Relaxed structures: Li2TaNbO6

Biaxial strain was applied to Li2TaNbO6 in the (0001) plane. Positive strain is tensile. The atoms and the rest of the lattice relaxed, so that the only stress is the imposed one.

Li2TaNbO6 (R-3), -2% biaxial strain in the (0001) plane, relaxed in PBEsol (Quantum ESPRESSO):
{"group": "R-3", "cell": {"a": 5.058, "c": 13.927}, "sites": [["Li", "6c", 0, 0, 0.2867], ["Nb", "3a", 0, 0, 0], ["O", "18f", 0.0062, 0.6314, 0.2528], ["Ta", "3b", 0, 0, 0.5]]}
